Orthorhombic AgCa2GaS4 from first principles

AgCa2GaS4 was built from AgCd2GaS4 (Pmn21) by replacing Cd by Ca.

How was it computed?
VASP relaxed the cell in r2SCAN, with PBE PAW potentials (S, Ca_sv, Ga_d, Ag), a 500 eV cutoff, Gaussian smearing of 0.1 eV. That geometry also served for the hybrid HSE06 (VASP). A copy was also relaxed with PBEsol (GPAW).

Computing times, on virtual CPUs of a shared Intel Xeon server
Method | k-points | One run
r2SCAN (VASP) | 4×5×5 | not given
r2SCAN (GPAW) | 4×5×5 | 29 min on 8 CPUs
PBEsol (GPAW) | 4×5×5 | 5.3 min on 6 CPUs
HSE06 (VASP) | 2×3×3 | not given
One run is the wall time to compute the 16-atom cell from scratch, at fixed geometry with those k-points, plus any analysis of its bands, orbitals and charges, which differs between methods.

The formation energy's elemental references include the S8 molecule.

Where are the atoms?
The crystal is orthorhombic (Pmn21). Its primitive cell in fractional coordinates:
a, b, c = 8.446, 7.285, 6.732 Å; α, β, γ = 90°, 90°, 90°
S 0 0.8976 0.3613
S 0.5 0.1024 0.8613
S 0 0.1426 0.8375
S 0.5 0.8574 0.3375
S 0.2254 0.3368 0.4112
S 0.2746 0.6632 0.9112
S 0.7746 0.3368 0.4112
S 0.7254 0.6632 0.9112
Ga 0 0.1808 0.5032
Ga 0.5 0.8192 0.0032
Ag 0 0.8119 0.9823
Ag 0.5 0.1881 0.4823
Ca 0.2457 0.702 0.5065
Ca 0.2543 0.298 0.0065
Ca 0.7543 0.702 0.5065
Ca 0.7457 0.298 0.0065

What does the calculation predict?
Method | Band gap (eV) | Formation energy (eV/atom) | Volume per atom (Å³) | Harmonic-mean electron mass (m_e)
r2SCAN | 2.38 | −1.388 | 25.89 | 0.287
HSE06 | 3.09 | n/a | n/a | n/a
PBEsol | 1.89 | −1.207 | 25.20 | 0.268

In r2SCAN the gap is indirect; the valence edge is mainly S p and Ag d; the conduction edge is mainly S s and Ag s.

What is known of its stability?
At 0 K, the machine-learned potential PET-MAD-S 1.6 finds a vibration that is very soft or unstable.